Relaxed structures: RbCrCl3

Films of RbCrCl3 were cut with (100) or (110) faces. Each has the bulk's composition, and bare surfaces. The in-plane lattice was held at the bulk's, and all atoms relaxed.

RbCrCl3 (C2/c), spin-polarized, not the ground state, relaxed in HSE06:
{"group": "C2/c", "cell": {"a": 12.429, "b": 7.132, "c": 12.984, "beta": 96.05}, "sites": [["Cl", "8f", 0.075, 0.1952, 0.6445], ["Cl", "8f", 0.0808, 0.2739, 0.1498], ["Cl", "8f", 0.1628, 0.0169, 0.419], ["Cr", "4a", 0, 0, 0], ["Cr", "4e", 0, 0.0434, 0.25], ["Rb", "8f", 0.1668, 0.4768, 0.8673]]}

RbCrCl3 (C2/c), spin-polarized, not the ground state, relaxed in r2SCAN+rVV10:
{"group": "C2/c", "cell": {"a": 12.034, "b": 6.918, "c": 12.535, "beta": 93.65}, "sites": [["Cl", "8f", 0.0785, 0.2098, 0.6411], ["Cl", "8f", 0.084, 0.2752, 0.144], ["Cl", "8f", 0.1671, 0.017, 0.4096], ["Cr", "4a", 0, 0, 0], ["Cr", "4e", 0, 0.0376, 0.25], ["Rb", "8f", 0.166, 0.4793, 0.8704]]}

The (100) surface of RbCrCl3 (C2/c), 12.0 Å film, spin-polarized, not the ground state, relaxed in HSE06:
40
Lattice="7.133 0 0 0 12.9716 0 0 0 23.042" pbc="T T F"
Cl 0.298 4.131 6.402
Cl 7.084 10.617 6.402
Rb 3.847 4.498 6.712
Rb 3.536 10.984 6.712
Cl 5.206 1.03 7.466
Cl 1.488 1.061 7.471
Cl 2.177 7.516 7.466
Cl 5.895 7.547 7.471
Cr 0.117 2.827 8.383
Cr 0.477 6.09 8.371
Cr 0.133 9.313 8.383
Cr 6.906 12.576 8.371
Cl 5.899 4.625 9.333
Cl 1.484 11.111 9.333
Cl 2.092 4.702 9.466
Cl 5.291 11.188 9.466
Cl 7.129 1.592 10.418
Cl 0.254 8.078 10.418
Rb 3.511 0.971 10.527
Rb 3.871 7.457 10.527
Rb 0.305 4.203 12.515
Rb 7.078 10.689 12.515
Cl 3.82 3.582 12.624
Cl 3.563 10.068 12.624
Cl 1.724 0.472 13.576
Cl 5.659 6.958 13.576
Cl 5.05 0.549 13.709
Cl 2.332 7.035 13.709
Cr 3.699 2.347 14.659
Cr 4.044 5.57 14.671
Cr 3.683 8.833 14.659
Cr 3.339 12.056 14.671
Cl 2.329 4.114 15.571
Cl 5.743 4.144 15.576
Cl 1.639 10.63 15.576
Cl 5.054 10.599 15.571
Rb 7.102 0.676 16.33
Rb 0.281 7.162 16.33
Cl 3.518 1.043 16.64
Cl 3.865 7.529 16.64

The (100) surface of RbCrCl3 (C2/c), 12.0 Å film, spin-polarized, not the ground state, relaxed in PBEsol:
40
Lattice="6.9229 0 0 0 12.5257 0 0 0 23.042" pbc="T T F"
Cl 0.252 3.964 6.505
Cl 6.913 10.227 6.505
Rb 3.718 4.255 6.814
Rb 3.448 10.518 6.814
Cl 5.041 0.95 7.525
Cl 2.125 7.213 7.525
Cl 1.484 0.996 7.556
Cl 5.681 7.258 7.556
Cr 0.1 2.694 8.468
Cr 0.449 5.838 8.456
Cr 0.142 8.957 8.468
Cr 6.716 12.101 8.456
Cl 5.681 4.434 9.423
Cl 1.484 10.697 9.423
Cl 2.04 4.481 9.547
Cl 5.126 10.744 9.547
Rb 3.402 0.948 10.527
Cl 6.904 1.47 10.468
Rb 3.764 7.211 10.527
Cl 0.261 7.732 10.468
Rb 0.302 4.048 12.515
Rb 6.863 10.311 12.515
Cl 3.723 3.527 12.574
Cl 3.443 9.79 12.574
Cl 1.664 0.515 13.495
Cl 5.501 6.778 13.495
Cl 4.946 0.562 13.619
Cl 2.22 6.825 13.619
Cr 3.604 2.303 14.574
Cr 3.911 5.421 14.586
Cr 3.562 8.565 14.574
Cr 3.255 11.684 14.586
Cl 2.22 4.001 15.486
Cl 5.586 4.047 15.517
Cl 1.579 10.31 15.517
Cl 4.946 10.264 15.486
Rb 6.909 0.741 16.228
Rb 0.256 7.004 16.228
Cl 3.452 1.032 16.537
Cl 3.714 7.295 16.537

The (100) surface of RbCrCl3 (C2/c), 12.0 Å film, spin-polarized, not the ground state, relaxed in r2SCAN:
40
Lattice="7.0227 0 0 0 12.7345 0 0 0 23.042" pbc="T T F"
Cl 0.245 4.042 6.446
Cl 0.001 10.409 6.446
Rb 3.769 4.326 6.747
Rb 3.5 10.694 6.747
Cl 1.515 1.031 7.517
Cl 5.12 0.981 7.482
Cl 2.148 7.348 7.482
Cl 5.754 7.398 7.517
Cr 0.097 2.752 8.436
Cr 0.448 5.95 8.422
Cr 0.149 9.119 8.436
Cr 6.821 12.317 8.422
Cl 5.751 4.52 9.403
Cl 1.517 10.888 9.403
Cl 2.059 4.559 9.515
Cl 5.21 10.927 9.515
Rb 3.449 0.952 10.52
Cl 6.998 1.508 10.462
Rb 3.819 7.319 10.52
Cl 0.27 7.875 10.462
Rb 0.308 4.128 12.522
Rb 6.961 10.495 12.522
Cl 3.782 3.572 12.58
Cl 3.487 9.939 12.58
Cl 1.699 0.52 13.527
Cl 5.57 6.888 13.527
Cl 5.029 0.56 13.639
Cl 2.24 6.927 13.639
Cr 3.66 2.328 14.606
Cr 3.959 5.497 14.62
Cr 3.609 8.695 14.606
Cr 3.31 11.865 14.62
Cl 2.243 4.049 15.525
Cl 5.026 10.416 15.525
Cl 5.66 4.099 15.56
Cl 1.609 10.466 15.56
Rb 7.011 0.754 16.295
Rb 0.257 7.121 16.295
Cl 3.512 1.038 16.596
Cl 3.757 7.406 16.596

The (100) surface of RbCrCl3 (C2/c), 12.0 Å film, spin-polarized, not the ground state, relaxed in r2SCAN+rVV10:
40
Lattice="6.9172 0 0 0 12.5474 0 0 0 23.042" pbc="T T F"
Cl 0.199 3.984 6.488
Cl 0.043 10.257 6.488
Rb 3.671 4.185 6.788
Rb 3.489 10.458 6.788
Cl 5.052 0.949 7.507
Cl 2.107 7.223 7.507
Cl 1.548 1.024 7.561
Cl 5.612 7.298 7.561
Cr 0.079 2.699 8.481
Cr 0.403 5.847 8.466
Cr 0.163 8.973 8.481
Cr 6.756 12.121 8.466
Cl 5.6 4.437 9.457
Cl 1.559 10.711 9.457
Cl 2.009 4.454 9.559
Cl 5.15 10.728 9.559
Rb 3.41 0.94 10.523
Cl 6.886 1.447 10.499
Rb 3.749 7.214 10.523
Cl 0.274 7.721 10.499
Cl 3.732 3.558 12.543
Rb 0.29 4.065 12.519
Cl 3.427 9.831 12.543
Rb 6.869 10.339 12.519
Cl 1.692 0.551 13.483
Cl 5.468 6.824 13.483
Cl 5.018 0.568 13.585
Cl 2.142 6.842 13.585
Cr 3.622 2.306 14.561
Cr 3.862 5.432 14.576
Cr 3.538 8.58 14.561
Cr 3.297 11.706 14.576
Cl 2.153 3.981 15.481
Cl 5.566 4.056 15.535
Cl 1.594 10.33 15.535
Cl 5.006 10.254 15.481
Rb 0.03 0.821 16.254
Rb 0.212 7.094 16.254
Cl 3.502 1.022 16.554
Cl 3.658 7.295 16.554

The (110) surface of RbCrCl3 (C2/c), 12.0 Å film, spin-polarized, not the ground state, relaxed in HSE06:
40
Lattice="12.972 -0.1672 0 -0.5296 7.1536 0 0 0 23.309" pbc="T T F"
Cl 0.923 5.403 6.344
Rb 1.313 1.755 6.672
Cl 7.47 5.106 6.921
Rb 7.803 1.535 7.106
Cl 11.058 7.002 7.372
Cl 10.436 3.402 7.535
Cl 3.989 3.406 7.673
Cl 4.543 6.762 7.774
Cr 12.436 5.264 8.227
Cr 2.722 5.275 8.445
Cr 9.24 5.174 8.578
Cr 5.937 5.069 8.807
Cl 0.938 3.799 9.281
Cl 1.504 7.09 9.414
Cl 8.011 6.86 9.741
Cl 7.281 3.366 9.801
Cl 11.03 5.258 10.22
Rb 11.204 1.624 10.514
Cl 4.528 5.181 10.734
Rb 4.527 1.627 10.816
Rb 0.993 5.376 12.493
Cl 0.992 1.822 12.575
Rb 7.288 5.212 12.795
Cl 7.463 1.578 13.089
Cl 11.211 3.469 13.508
Cl 10.481 -0.024 13.568
Cl 3.487 7.067 13.895
Cl 4.582 3.204 14.028
Cr 12.556 1.767 14.502
Cr 9.252 1.662 14.731
Cr 2.798 1.728 14.864
Cr 6.056 1.572 15.082
Cl 0.977 0.241 15.535
Cl 1.531 3.597 15.636
Cl 8.057 3.434 15.774
Cl 6.905 6.987 15.937
Rb 10.689 5.301 16.203
Cl 11.022 1.73 16.388
Rb 4.207 5.248 16.637
Cl 4.597 1.6 16.965

The (110) surface of RbCrCl3 (C2/c), 12.0 Å film, spin-polarized, not the ground state, relaxed in PBEsol:
40
Lattice="12.5257 0 0 -0.4221 6.948 0 0 0 23.309" pbc="T T F"
Cl 0.947 5.238 6.466
Rb 1.255 1.74 6.789
Cl 7.269 5.063 7.003
Rb 7.558 1.595 7.183
Cl 11.117 0.019 7.484
Cl 10.182 3.426 7.62
Cl 3.95 3.34 7.747
Cl 4.417 6.672 7.846
Cr 12.07 5.273 8.344
Cr 2.684 5.161 8.536
Cr 8.977 5.146 8.662
Cr 5.787 5.018 8.874
Cl 0.993 3.674 9.395
Cl 1.46 6.933 9.496
Cl 7.749 6.795 9.813
Cl 7.124 3.351 9.858
Cl 10.698 5.245 10.307
Rb 10.808 1.732 10.536
Rb 4.386 1.645 10.81
Cl 4.412 5.115 10.775
Cl 1.007 1.763 12.534
Rb 1.032 5.232 12.499
Rb 7.137 5.146 12.773
Cl 7.246 1.632 13.002
Cl 10.195 0.082 13.496
Cl 10.82 3.527 13.451
Cl 3.536 6.892 13.813
Cl 4.426 3.204 13.914
Cr 12.157 1.859 14.435
Cr 8.968 1.731 14.647
Cr 2.734 1.716 14.773
Cr 5.875 1.604 14.965
Cl 1.001 0.205 15.463
Cl 1.469 3.537 15.562
Cl 7.762 3.451 15.689
Cl 6.827 6.859 15.825
Rb 10.386 5.282 16.126
Cl 10.675 1.814 16.306
Rb 4.163 5.138 16.52
Cl 4.472 1.639 16.843

The (110) surface of RbCrCl3 (C2/c), 12.0 Å film, spin-polarized, not the ground state, relaxed in r2SCAN:
40
Lattice="12.7345 -0.0354 0 -0.4488 7.0343 0 0 0 23.309" pbc="T T F"
Cl 0.948 5.304 6.397
Rb 1.274 1.763 6.71
Cl 7.382 5.118 6.935
Rb 7.671 1.599 7.101
Cl 11.31 -0.007 7.433
Cl 10.33 3.441 7.577
Cl 3.998 3.376 7.696
Cl 4.483 6.757 7.799
Cr 12.254 5.306 8.298
Cr 2.719 5.223 8.497
Cr 9.112 5.191 8.627
Cr 5.876 5.073 8.834
Cl 0.989 3.712 9.36
Cl 1.478 7.02 9.463
Cl 7.233 3.38 9.825
Cl 7.867 6.867 9.784
Cl 10.867 5.29 10.296
Rb 10.99 1.729 10.525
Rb 4.465 1.651 10.812
Cl 4.468 5.162 10.758
Rb 1.025 5.295 12.497
Cl 1.022 1.784 12.551
Rb 7.234 5.181 12.784
Cl 7.357 1.621 13.013
Cl 10.358 0.044 13.525
Cl 10.991 3.531 13.484
Cl 3.563 6.96 13.846
Cl 4.501 3.234 13.949
Cr 12.348 1.838 14.475
Cr 9.112 1.719 14.682
Cr 2.771 1.723 14.812
Cr 5.97 1.605 15.011
Cl 1.006 0.19 15.51
Cl 1.491 3.57 15.613
Cl 7.894 3.469 15.732
Cl 6.914 6.917 15.876
Rb 10.553 5.312 16.208
Cl 10.843 1.793 16.374
Rb 4.216 5.183 16.599
Cl 4.542 1.642 16.912

The (110) surface of RbCrCl3 (C2/c), 12.0 Å film, spin-polarized, not the ground state, relaxed in r2SCAN+rVV10:
40
Lattice="12.5454 0.0195 0 -0.4122 6.9238 0 0 0 23.309" pbc="T T F"
Cl 0.964 5.217 6.449
Rb 1.257 1.746 6.752
Cl 7.293 5.087 6.945
Rb 7.557 1.624 7.111
Cl 11.107 0.061 7.486
Cl 10.226 3.425 7.613
Cl 3.99 3.328 7.723
Cl 4.421 6.72 7.826
Cr 12.093 5.273 8.358
Cr 2.699 5.155 8.544
Cr 8.992 5.159 8.666
Cr 5.812 5.041 8.857
Cl 1.007 3.622 9.424
Cl 1.855 0.011 9.513
Cl 7.182 3.358 9.847
Cl 7.734 6.825 9.816
Cl 10.718 5.257 10.36
Rb 10.816 1.76 10.545
Rb 4.409 1.652 10.813
Cl 4.403 5.11 10.778
Cl 1.035 1.753 12.531
Rb 1.029 5.211 12.496
Rb 7.167 5.122 12.764
Cl 7.265 1.625 12.949
Cl 10.249 0.057 13.493
Cl 10.802 3.524 13.462
Cl 3.583 6.851 13.796
Cl 4.431 3.24 13.886
Cr 12.171 1.841 14.452
Cr 8.991 1.723 14.643
Cr 2.738 1.707 14.765
Cr 5.89 1.609 14.951
Cl 1.017 0.142 15.483
Cl 1.448 3.534 15.586
Cl 7.757 3.457 15.696
Cl 6.876 6.821 15.823
Rb 10.426 5.258 16.198
Cl 10.69 1.795 16.364
Rb 4.181 5.116 16.557
Cl 4.474 1.645 16.86
